Relaxed structures: Sr2MgBi2

Films of Sr2MgBi2 with (100) faces were cut to different thicknesses. Each has the bulk's composition, and bare surfaces. Indices refer to the conventional cell of the ordered crystal (Cmc21). The in-plane lattice was held at the bulk's, and all atoms relaxed.

Sr2MgBi2 (Cmc21), relaxed in HSE06:
{"group": "Cmc2_1", "cell": {"a": 4.87, "b": 18.183, "c": 8.105}, "sites": [["Bi", "4a", 0, 0.172, 0.2521], ["Bi", "4a", 0, 0.4347, 0.2111], ["Mg", "4a", 0, 0.4056, 0.8424], ["Sr", "4a", 0, 0.0279, 0.9991], ["Sr", "4a", 0, 0.2027, 0.6679]]}

The (100) surface of Sr2MgBi2 (Cmc21), 4.9 Å film, relaxed in HSE06:
20
Lattice="8.1048 0 0 0 18.1832 0 0 0 15.4304" pbc="T T F"
Bi 5.786 1.259 6.206
Bi 1.734 16.924 6.206
Mg 2.838 1.389 6.342
Mg 6.89 16.794 6.342
Bi 6.329 6.441 6.457
Bi 2.276 11.742 6.457
Sr 3.991 8.628 6.806
Sr 8.043 9.555 6.806
Sr 1.096 5.252 7.409
Sr 5.148 12.931 7.409
Sr 5.148 3.84 8.021
Sr 1.096 14.343 8.021
Sr 8.043 0.463 8.624
Sr 3.991 17.72 8.624
Bi 2.276 2.651 8.973
Bi 6.329 15.532 8.973
Mg 6.89 7.703 9.088
Mg 2.838 10.48 9.088
Bi 1.734 7.832 9.224
Bi 5.786 10.351 9.224

The (100) surface of Sr2MgBi2 (Cmc21), 4.9 Å film, relaxed in PBEsol:
20
Lattice="7.8934 0 0 0 18.0479 0 0 0 15.4304" pbc="T T F"
Bi 5.665 1.27 6.251
Bi 1.718 16.778 6.251
Mg 2.723 1.425 6.375
Bi 6.116 6.348 6.428
Bi 2.169 11.7 6.428
Mg 6.67 16.623 6.375
Sr 3.867 8.603 6.764
Sr 7.814 9.445 6.764
Sr 1.146 5.227 7.295
Sr 5.092 12.821 7.295
Sr 5.092 3.797 8.136
Sr 1.146 14.251 8.136
Sr 7.814 0.421 8.666
Sr 3.867 17.627 8.666
Bi 2.169 2.676 9.003
Bi 6.116 15.372 9.003
Mg 6.67 7.599 9.055
Mg 2.723 10.449 9.055
Bi 1.718 7.754 9.179
Bi 5.665 10.294 9.179

The (100) surface of Sr2MgBi2 (Cmc21), 4.9 Å film, relaxed in r2SCAN:
20
Lattice="8.1067 0 0 0 18.2121 0 0 0 15.4304" pbc="T T F"
Bi 5.788 1.262 6.238
Bi 1.735 16.95 6.238
Mg 2.845 1.384 6.344
Mg 6.898 16.829 6.344
Bi 6.323 6.448 6.461
Bi 2.27 11.765 6.461
Sr 3.985 8.642 6.781
Sr 8.038 9.57 6.781
Sr 1.103 5.254 7.389
Sr 5.156 12.958 7.389
Sr 5.156 3.852 8.042
Sr 1.103 14.36 8.042
Sr 8.038 0.464 8.65
Sr 3.985 17.748 8.65
Bi 2.27 2.659 8.97
Bi 6.323 15.554 8.97
Mg 6.898 7.723 9.086
Mg 2.845 10.49 9.086
Bi 1.735 7.844 9.193
Bi 5.788 10.368 9.193

The (100) surface of Sr2MgBi2 (Cmc21), 7.3 Å film, relaxed in HSE06:
30
Lattice="8.1048 0 0 0 18.1832 0 0 0 17.8607" pbc="T T F"
Bi 6.097 6.412 6.221
Bi 2.045 11.771 6.221
Mg 3.165 1.184 6.409
Bi 6.019 1.413 6.386
Bi 1.967 16.77 6.386
Mg 7.217 16.999 6.409
Sr 3.842 8.754 6.644
Sr 7.894 9.429 6.644
Sr 0.887 5.021 6.807
Sr 4.939 13.162 6.807
Sr 0.194 0.545 8.93
Bi 2.304 2.951 8.93
Sr 5.45 3.703 8.93
Mg 6.523 7.281 8.93
Bi 1.575 7.675 8.93
Bi 5.627 10.508 8.93
Mg 2.47 10.902 8.93
Sr 1.397 14.48 8.93
Bi 6.356 15.232 8.93
Sr 4.247 17.639 8.93
Sr 0.887 5.021 11.053
Sr 4.939 13.162 11.053
Sr 3.842 8.754 11.217
Sr 7.894 9.429 11.217
Mg 3.165 1.184 11.452
Bi 6.019 1.413 11.475
Bi 1.967 16.77 11.475
Mg 7.217 16.999 11.452
Bi 6.097 6.412 11.639
Bi 2.045 11.771 11.639

The (100) surface of Sr2MgBi2 (Cmc21), 7.3 Å film, relaxed in PBEsol:
30
Lattice="7.8934 0 0 0 18.0479 0 0 0 17.8607" pbc="T T F"
Bi 5.884 6.313 6.241
Bi 1.937 11.734 6.241
Mg 3.043 1.233 6.393
Bi 5.91 1.422 6.405
Bi 1.964 16.625 6.405
Mg 6.99 16.815 6.393
Sr 3.704 8.717 6.611
Sr 7.65 9.331 6.611
Sr 0.942 5.021 6.81
Sr 4.889 13.027 6.81
Sr 0.199 0.47 8.93
Bi 2.25 2.913 8.93
Sr 5.389 3.692 8.93
Mg 6.278 7.25 8.93
Bi 1.52 7.64 8.93
Bi 5.467 10.408 8.93
Mg 2.332 10.798 8.93
Sr 1.443 14.356 8.93
Bi 6.197 15.134 8.93
Sr 4.145 17.578 8.93
Sr 0.942 5.021 11.051
Sr 4.889 13.027 11.051
Sr 3.704 8.717 11.25
Sr 7.65 9.331 11.25
Mg 3.043 1.233 11.468
Bi 5.91 1.422 11.456
Bi 1.964 16.625 11.456
Mg 6.99 16.815 11.468
Bi 5.884 6.313 11.62
Bi 1.937 11.734 11.62

The (100) surface of Sr2MgBi2 (Cmc21), 7.3 Å film, relaxed in r2SCAN:
30
Lattice="8.1067 0 0 0 18.2121 0 0 0 17.8607" pbc="T T F"
Bi 6.086 6.413 6.233
Bi 2.033 11.799 6.233
Mg 3.176 1.197 6.407
Bi 6.03 1.404 6.401
Bi 1.977 16.808 6.401
Mg 7.229 17.015 6.407
Sr 3.832 8.764 6.642
Sr 7.885 9.448 6.642
Sr 0.889 5.023 6.797
Sr 4.943 13.189 6.797
Sr 0.2 0.549 8.93
Bi 2.305 2.96 8.93
Sr 5.452 3.709 8.93
Mg 6.529 7.294 8.93
Bi 1.566 7.69 8.93
Bi 5.619 10.522 8.93
Mg 2.476 10.918 8.93
Sr 1.399 14.503 8.93
Bi 6.358 15.252 8.93
Sr 4.253 17.663 8.93
Sr 0.889 5.023 11.063
Sr 4.943 13.189 11.063
Sr 3.832 8.764 11.219
Sr 7.885 9.448 11.219
Mg 3.176 1.197 11.453
Bi 6.03 1.404 11.46
Bi 1.977 16.808 11.46
Mg 7.229 17.015 11.453
Bi 6.086 6.413 11.627
Bi 2.033 11.799 11.627

The (100) surface of Sr2MgBi2 (Cmc21), 9.7 Å film, relaxed in HSE06:
40
Lattice="8.1048 0 0 0 18.1832 0 0 0 20.2911" pbc="T T F"
Bi 6.172 6.355 6.23
Bi 2.12 11.828 6.23
Bi 5.845 1.312 6.51
Bi 1.792 16.871 6.51
Mg 2.985 1.275 6.558
Sr 3.957 8.739 6.575
Sr 8.009 9.445 6.575
Mg 7.038 16.909 6.558
Sr 1.05 5.258 6.888
Sr 5.102 12.925 6.888
Sr 5.409 3.813 8.734
Sr 1.356 14.37 8.734
Bi 2.15 3.05 8.922
Mg 6.737 7.389 8.875
Bi 1.705 7.821 8.887
Bi 5.757 10.363 8.887
Mg 2.685 10.794 8.875
Bi 6.202 15.134 8.922
Sr 0.017 0.565 8.983
Sr 4.07 17.618 8.983
Sr 4.07 8.526 11.308
Sr 0.017 9.657 11.308
Bi 5.757 1.271 11.404
Mg 2.685 1.703 11.416
Bi 6.202 6.042 11.369
Bi 2.15 12.141 11.369
Mg 6.737 16.481 11.416
Bi 1.705 16.912 11.404
Sr 1.356 5.279 11.557
Sr 5.409 12.904 11.557
Sr 5.102 3.833 13.403
Sr 1.05 14.35 13.403
Sr 8.009 0.353 13.716
Mg 7.038 7.817 13.734
Mg 2.985 10.366 13.734
Sr 3.957 17.83 13.716
Bi 1.792 7.779 13.781
Bi 5.845 10.404 13.781
Bi 2.12 2.737 14.061
Bi 6.172 15.447 14.061

The (100) surface of Sr2MgBi2 (Cmc21), 9.7 Å film, relaxed in PBEsol:
40
Lattice="7.8934 0 0 0 18.0479 0 0 0 20.2911" pbc="T T F"
Bi 5.973 6.27 6.245
Bi 2.026 11.778 6.245
Mg 2.859 1.311 6.534
Bi 5.725 1.334 6.506
Bi 1.778 16.714 6.506
Mg 6.806 16.737 6.534
Sr 3.842 8.706 6.579
Sr 7.788 9.342 6.579
Sr 1.099 5.247 6.86
Sr 5.046 12.801 6.86
Sr 5.32 3.776 8.76
Sr 1.373 14.271 8.76
Bi 2.051 3.037 8.92
Mg 6.527 7.319 8.879
Bi 1.68 7.75 8.907
Bi 5.627 10.298 8.907
Mg 2.58 10.729 8.879
Bi 5.998 15.011 8.92
Sr 0.01 0.501 8.965
Sr 3.957 17.547 8.965
Sr 3.957 8.523 11.326
Sr 0.01 9.525 11.326
Bi 5.627 1.274 11.384
Mg 2.58 1.705 11.412
Bi 5.998 5.987 11.371
Bi 2.051 12.061 11.371
Mg 6.527 16.343 11.412
Bi 1.68 16.774 11.384
Sr 1.373 5.248 11.531
Sr 5.32 12.8 11.531
Sr 5.046 3.777 13.431
Sr 1.099 14.271 13.431
Sr 7.788 0.318 13.712
Sr 3.842 17.73 13.712
Bi 1.778 7.69 13.785
Mg 6.806 7.713 13.757
Mg 2.859 10.335 13.757
Bi 5.725 10.358 13.785
Bi 2.026 2.754 14.047
Bi 5.973 15.294 14.047

The (100) surface of Sr2MgBi2 (Cmc21), 9.7 Å film, relaxed in r2SCAN:
40
Lattice="8.1067 0 0 0 18.2121 0 0 0 20.2911" pbc="T T F"
Bi 6.168 6.354 6.243
Bi 2.115 11.858 6.243
Bi 5.841 1.302 6.526
Bi 1.788 16.91 6.526
Mg 2.984 1.285 6.562
Sr 3.956 8.75 6.569
Sr 8.009 9.462 6.569
Mg 7.037 16.927 6.562
Sr 1.067 5.27 6.874
Sr 5.121 12.943 6.874
Sr 5.41 3.815 8.729
Sr 1.356 14.397 8.729
Bi 2.142 3.061 8.925
Mg 6.748 7.397 8.878
Bi 1.704 7.837 8.881
Bi 5.758 10.375 8.881
Mg 2.694 10.816 8.878
Bi 6.195 15.151 8.925
Sr 0.015 0.574 8.988
Sr 4.068 17.639 8.988
Sr 4.068 8.533 11.303
Sr 0.015 9.68 11.303
Bi 5.758 1.269 11.41
Mg 2.694 1.71 11.413
Bi 6.195 6.045 11.366
Bi 2.142 12.167 11.366
Mg 6.748 16.503 11.413
Bi 1.704 16.943 11.41
Sr 1.356 5.291 11.562
Sr 5.41 12.921 11.562
Sr 5.121 3.836 13.418
Sr 1.067 14.376 13.418
Sr 8.009 0.356 13.722
Mg 7.037 7.821 13.729
Mg 2.984 10.391 13.729
Sr 3.956 17.856 13.722
Bi 1.788 7.804 13.765
Bi 5.841 10.408 13.765
Bi 2.115 2.752 14.048
Bi 6.168 15.46 14.048
